Relaxed structures: Sr3SnO

Biaxial strain was applied to Sr3SnO in the (001) plane. Positive strain is tensile. The atoms and the rest of the lattice relaxed, so that the only stress is the imposed one.

Sr3SnO (Pm-3m), -2.4% biaxial strain in the (001) plane, relaxed in r2SCAN (our DFT code):
{"group": "P4/mmm", "cell": {"a": 5.023, "c": 5.211}, "sites": [["O", "1d", 0.5, 0.5, 0.5], ["Sn", "1a", 0, 0, 0], ["Sr", "1c", 0.5, 0.5, 0], ["Sr", "2e", 0, 0.5, 0.5]]}

Sr3SnO (Pm-3m), -2.4% biaxial strain in the (001) plane, relaxed in PBEsol (our DFT code):
{"group": "P4/mmm", "cell": {"a": 4.969, "c": 5.155}, "sites": [["O", "1d", 0.5, 0.5, 0.5], ["Sn", "1a", 0, 0, 0], ["Sr", "1c", 0.5, 0.5, 0], ["Sr", "2e", 0, 0.5, 0.5]]}

Sr3SnO (Pm-3m), -2.4% biaxial strain in the (001) plane, relaxed in LDA (VASP):
{"group": "P4/mmm", "cell": {"a": 4.919, "c": 5.103}, "sites": [["O", "1d", 0.5, 0.5, 0.5], ["Sn", "1a", 0, 0, 0], ["Sr", "1c", 0.5, 0.5, 0], ["Sr", "2e", 0, 0.5, 0.5]]}

Sr3SnO (Pm-3m), -2.4% biaxial strain in the (001) plane, relaxed in N12 (VASP):
{"group": "P4/mmm", "cell": {"a": 4.977, "c": 5.166}, "sites": [["O", "1d", 0.5, 0.5, 0.5], ["Sn", "1a", 0, 0, 0], ["Sr", "1c", 0.5, 0.5, 0], ["Sr", "2e", 0, 0.5, 0.5]]}

Sr3SnO (Pm-3m), -2.4% biaxial strain in the (001) plane, relaxed in r2SCAN+SOC (our DFT code):
{"group": "P4/mmm", "cell": {"a": 5.021, "c": 5.21}, "sites": [["O", "1d", 0.5, 0.5, 0.5], ["Sn", "1a", 0, 0, 0], ["Sr", "1c", 0.5, 0.5, 0], ["Sr", "2e", 0, 0.5, 0.5]]}

Sr3SnO (Pm-3m), -2.4% biaxial strain in the (001) plane, relaxed in HSEsol (our DFT code):
{"group": "P4/mmm", "cell": {"a": 4.971, "c": 5.15}, "sites": [["O", "1d", 0.5, 0.5, 0.5], ["Sn", "1a", 0, 0, 0], ["Sr", "1c", 0.5, 0.5, 0], ["Sr", "2e", 0, 0.5, 0.5]]}

Sr3SnO (Pm-3m), -1.2% biaxial strain in the (001) plane, relaxed in r2SCAN (our DFT code):
{"group": "P4/mmm", "cell": {"a": 5.085, "c": 5.179}, "sites": [["O", "1d", 0.5, 0.5, 0.5], ["Sn", "1a", 0, 0, 0], ["Sr", "1c", 0.5, 0.5, 0], ["Sr", "2e", 0, 0.5, 0.5]]}

Sr3SnO (Pm-3m), -1.2% biaxial strain in the (001) plane, relaxed in PBEsol (our DFT code):
{"group": "P4/mmm", "cell": {"a": 5.03, "c": 5.123}, "sites": [["O", "1d", 0.5, 0.5, 0.5], ["Sn", "1a", 0, 0, 0], ["Sr", "1c", 0.5, 0.5, 0], ["Sr", "2e", 0, 0.5, 0.5]]}

Sr3SnO (Pm-3m), -1.2% biaxial strain in the (001) plane, relaxed in LDA (VASP):
{"group": "P4/mmm", "cell": {"a": 4.979, "c": 5.071}, "sites": [["O", "1d", 0.5, 0.5, 0.5], ["Sn", "1a", 0, 0, 0], ["Sr", "1c", 0.5, 0.5, 0], ["Sr", "2e", 0, 0.5, 0.5]]}

Sr3SnO (Pm-3m), -1.2% biaxial strain in the (001) plane, relaxed in N12 (VASP):
{"group": "P4/mmm", "cell": {"a": 5.039, "c": 5.132}, "sites": [["O", "1d", 0.5, 0.5, 0.5], ["Sn", "1a", 0, 0, 0], ["Sr", "1c", 0.5, 0.5, 0], ["Sr", "2e", 0, 0.5, 0.5]]}

Sr3SnO (Pm-3m), -1.2% biaxial strain in the (001) plane, relaxed in r2SCAN+SOC (our DFT code):
{"group": "P4/mmm", "cell": {"a": 5.083, "c": 5.177}, "sites": [["O", "1d", 0.5, 0.5, 0.5], ["Sn", "1a", 0, 0, 0], ["Sr", "1c", 0.5, 0.5, 0], ["Sr", "2e", 0, 0.5, 0.5]]}

Sr3SnO (Pm-3m), -1.2% biaxial strain in the (001) plane, relaxed in HSE06 (our DFT code) (doubtful: the result may have an error that comes from the set-up or the analysis):
{"group": "P4/mmm", "cell": {"a": 5.084, "c": 5.165}, "sites": [["O", "1d", 0.5, 0.5, 0.5], ["Sn", "1a", 0, 0, 0], ["Sr", "1c", 0.5, 0.5, 0], ["Sr", "2e", 0, 0.5, 0.5]]}

Sr3SnO (Pm-3m), +1.2% biaxial strain in the (001) plane, relaxed in r2SCAN (our DFT code):
{"group": "P4/mmm", "cell": {"a": 5.209, "c": 5.113}, "sites": [["O", "1d", 0.5, 0.5, 0.5], ["Sn", "1a", 0, 0, 0], ["Sr", "1c", 0.5, 0.5, 0], ["Sr", "2e", 0, 0.5, 0.5]]}

Sr3SnO (Pm-3m), +1.2% biaxial strain in the (001) plane, relaxed in PBEsol (our DFT code):
{"group": "P4/mmm", "cell": {"a": 5.152, "c": 5.061}, "sites": [["O", "1d", 0.5, 0.5, 0.5], ["Sn", "1a", 0, 0, 0], ["Sr", "1c", 0.5, 0.5, 0], ["Sr", "2e", 0, 0.5, 0.5]]}

Sr3SnO (Pm-3m), +1.2% biaxial strain in the (001) plane, relaxed in LDA (VASP):
{"group": "P4/mmm", "cell": {"a": 5.1, "c": 5.01}, "sites": [["O", "1d", 0.5, 0.5, 0.5], ["Sn", "1a", 0, 0, 0], ["Sr", "1c", 0.5, 0.5, 0], ["Sr", "2e", 0, 0.5, 0.5]]}

Sr3SnO (Pm-3m), +1.2% biaxial strain in the (001) plane, relaxed in N12 (VASP):
{"group": "P4/mmm", "cell": {"a": 5.161, "c": 5.07}, "sites": [["O", "1d", 0.5, 0.5, 0.5], ["Sn", "1a", 0, 0, 0], ["Sr", "1c", 0.5, 0.5, 0], ["Sr", "2e", 0, 0.5, 0.5]]}

Sr3SnO (Pm-3m), +1.2% biaxial strain in the (001) plane, relaxed in r2SCAN+SOC (our DFT code):
{"group": "P4/mmm", "cell": {"a": 5.206, "c": 5.114}, "sites": [["O", "1d", 0.5, 0.5, 0.5], ["Sn", "1a", 0, 0, 0], ["Sr", "1c", 0.5, 0.5, 0], ["Sr", "2e", 0, 0.5, 0.5]]}

Sr3SnO (Pm-3m), +1.2% biaxial strain in the (001) plane, relaxed in HSE06 (our DFT code) (doubtful: the result may have an error that comes from the set-up or the analysis):
{"group": "P4/mmm", "cell": {"a": 5.208, "c": 5.129}, "sites": [["O", "1d", 0.5, 0.5, 0.5], ["Sn", "1a", 0, 0, 0], ["Sr", "1c", 0.5, 0.5, 0], ["Sr", "2e", 0, 0.5, 0.5]]}

Sr3SnO (Pm-3m), +2.4% biaxial strain in the (001) plane, relaxed in r2SCAN (our DFT code):
{"group": "P4/mmm", "cell": {"a": 5.27, "c": 5.085}, "sites": [["O", "1d", 0.5, 0.5, 0.5], ["Sn", "1a", 0, 0, 0], ["Sr", "1c", 0.5, 0.5, 0], ["Sr", "2e", 0, 0.5, 0.5]]}

Sr3SnO (Pm-3m), +2.4% biaxial strain in the (001) plane, relaxed in PBEsol (our DFT code):
{"group": "P4/mmm", "cell": {"a": 5.213, "c": 5.033}, "sites": [["O", "1d", 0.5, 0.5, 0.5], ["Sn", "1a", 0, 0, 0], ["Sr", "1c", 0.5, 0.5, 0], ["Sr", "2e", 0, 0.5, 0.5]]}

Sr3SnO (Pm-3m), +2.4% biaxial strain in the (001) plane, relaxed in LDA (VASP):
{"group": "P4/mmm", "cell": {"a": 5.161, "c": 4.983}, "sites": [["O", "1d", 0.5, 0.5, 0.5], ["Sn", "1a", 0, 0, 0], ["Sr", "1c", 0.5, 0.5, 0], ["Sr", "2e", 0, 0.5, 0.5]]}

Sr3SnO (Pm-3m), +2.4% biaxial strain in the (001) plane, relaxed in N12 (VASP):
{"group": "P4/mmm", "cell": {"a": 5.222, "c": 5.039}, "sites": [["O", "1d", 0.5, 0.5, 0.5], ["Sn", "1a", 0, 0, 0], ["Sr", "1c", 0.5, 0.5, 0], ["Sr", "2e", 0, 0.5, 0.5]]}

Sr3SnO (Pm-3m), +2.4% biaxial strain in the (001) plane, relaxed in r2SCAN+SOC (our DFT code):
{"group": "P4/mmm", "cell": {"a": 5.268, "c": 5.085}, "sites": [["O", "1d", 0.5, 0.5, 0.5], ["Sn", "1a", 0, 0, 0], ["Sr", "1c", 0.5, 0.5, 0], ["Sr", "2e", 0, 0.5, 0.5]]}

Sr3SnO (Pm-3m), +2.4% biaxial strain in the (001) plane, relaxed in HSEsol (our DFT code):
{"group": "P4/mmm", "cell": {"a": 5.215, "c": 5.024}, "sites": [["O", "1d", 0.5, 0.5, 0.5], ["Sn", "1a", 0, 0, 0], ["Sr", "1c", 0.5, 0.5, 0], ["Sr", "2e", 0, 0.5, 0.5]]}

Sr3SnO (Pm-3m), +2.4% biaxial strain in the (001) plane, relaxed in HSE06 (VASP) (doubtful: the result may have an error that comes from the set-up or the analysis):
{"group": "P4/mmm", "cell": {"a": 5.277, "c": 5.122}, "sites": [["O", "1d", 0.5, 0.5, 0.5], ["Sn", "1a", 0, 0, 0], ["Sr", "1c", 0.5, 0.5, 0], ["Sr", "2e", 0, 0.5, 0.5]]}

Sr3SnO (Pm-3m), +2.4% biaxial strain in the (001) plane, other dimensions held, relaxed in r2SCAN (our DFT code):
{"group": "P4/mmm", "cell": {"a": 5.27, "c": 5.147}, "sites": [["O", "1d", 0.5, 0.5, 0.5], ["Sn", "1a", 0, 0, 0], ["Sr", "1c", 0.5, 0.5, 0], ["Sr", "2e", 0, 0.5, 0.5]]}

Sr3SnO (Pm-3m), +2.4% biaxial strain in the (001) plane, other dimensions held, relaxed in PBEsol (our DFT code):
{"group": "P4/mmm", "cell": {"a": 5.213, "c": 5.091}, "sites": [["O", "1d", 0.5, 0.5, 0.5], ["Sn", "1a", 0, 0, 0], ["Sr", "1c", 0.5, 0.5, 0], ["Sr", "2e", 0, 0.5, 0.5]]}

Sr3SnO (Pm-3m), +2.4% biaxial strain in the (001) plane, other dimensions held, relaxed in LDA (VASP):
{"group": "P4/mmm", "cell": {"a": 5.161, "c": 5.04}, "sites": [["O", "1d", 0.5, 0.5, 0.5], ["Sn", "1a", 0, 0, 0], ["Sr", "1c", 0.5, 0.5, 0], ["Sr", "2e", 0, 0.5, 0.5]]}

Sr3SnO (Pm-3m), +2.4% biaxial strain in the (001) plane, other dimensions held, relaxed in N12 (VASP):
{"group": "P4/mmm", "cell": {"a": 5.222, "c": 5.1}, "sites": [["O", "1d", 0.5, 0.5, 0.5], ["Sn", "1a", 0, 0, 0], ["Sr", "1c", 0.5, 0.5, 0], ["Sr", "2e", 0, 0.5, 0.5]]}

Sr3SnO (Pm-3m), +2.4% biaxial strain in the (001) plane, other dimensions held, relaxed in r2SCAN+SOC (our DFT code):
{"group": "P4/mmm", "cell": {"a": 5.268, "c": 5.145}, "sites": [["O", "1d", 0.5, 0.5, 0.5], ["Sn", "1a", 0, 0, 0], ["Sr", "1c", 0.5, 0.5, 0], ["Sr", "2e", 0, 0.5, 0.5]]}

Sr3SnO (Pm-3m), +2.4% biaxial strain in the (001) plane, other dimensions held, relaxed in HSE06 (our DFT code):
{"group": "P4/mmm", "cell": {"a": 5.269, "c": 5.146}, "sites": [["O", "1d", 0.5, 0.5, 0.5], ["Sn", "1a", 0, 0, 0], ["Sr", "1c", 0.5, 0.5, 0], ["Sr", "2e", 0, 0.5, 0.5]]}

Sr3SnO (Pm-3m), +2.4% biaxial strain in the (001) plane, other dimensions held, relaxed in HSEsol (our DFT code):
{"group": "P4/mmm", "cell": {"a": 5.215, "c": 5.093}, "sites": [["O", "1d", 0.5, 0.5, 0.5], ["Sn", "1a", 0, 0, 0], ["Sr", "1c", 0.5, 0.5, 0], ["Sr", "2e", 0, 0.5, 0.5]]}
